Relaxed structures: SnSiGe2

Biaxial strain was applied to SnSiGe2 in the (0001) plane. Positive strain is tensile. Indices refer to the conventional cell of the ordered crystal (R-3m). The atoms and the rest of the lattice relaxed, so that the only stress is the imposed one.

SnSiGe2 (R-3m), unstable to distortion according to a learned potential, relaxed in PBE (Quantum ESPRESSO):
{"group": "R-3m", "cell": {"a": 4.148, "c": 41.653}, "sites": [["Ge", "6c", 0, 0, 0.0998], ["Ge", "6c", 0, 0, 0.4139], ["Si", "6c", 0, 0, 0.1584], ["Sn", "6c", 0, 0, 0.3497]]}

SnSiGe2 (R-3m), +0.75% biaxial strain in the (0001) plane, relaxed in PBE (Quantum ESPRESSO):
{"group": "R-3m", "cell": {"a": 4.179, "c": 41.484}, "sites": [["Ge", "6c", 0, 0, 0.0996], ["Ge", "6c", 0, 0, 0.4139], ["Si", "6c", 0, 0, 0.1585], ["Sn", "6c", 0, 0, 0.3494]]}

SnSiGe2 (R-3m), +1.5% biaxial strain in the (0001) plane, relaxed in PBE (Quantum ESPRESSO):
{"group": "R-3m", "cell": {"a": 4.211, "c": 41.313}, "sites": [["Ge", "6c", 0, 0, 0.0994], ["Ge", "6c", 0, 0, 0.4139], ["Si", "6c", 0, 0, 0.1586], ["Sn", "6c", 0, 0, 0.3492]]}

SnSiGe2 (R-3m), +2.25% biaxial strain in the (0001) plane, relaxed in PBE (Quantum ESPRESSO):
{"group": "R-3m", "cell": {"a": 4.242, "c": 41.145}, "sites": [["Ge", "6c", 0, 0, 0.0993], ["Ge", "6c", 0, 0, 0.414], ["Si", "6c", 0, 0, 0.1587], ["Sn", "6c", 0, 0, 0.349]]}

SnSiGe2 (R-3m), +2.25% biaxial strain in the (0001) plane, other dimensions held, relaxed in PBE (Quantum ESPRESSO):
{"group": "R-3m", "cell": {"a": 4.242, "c": 41.653}, "sites": [["Ge", "6c", 0, 0, 0.0994], ["Ge", "6c", 0, 0, 0.4138], ["Si", "6c", 0, 0, 0.1585], ["Sn", "6c", 0, 0, 0.3491]]}
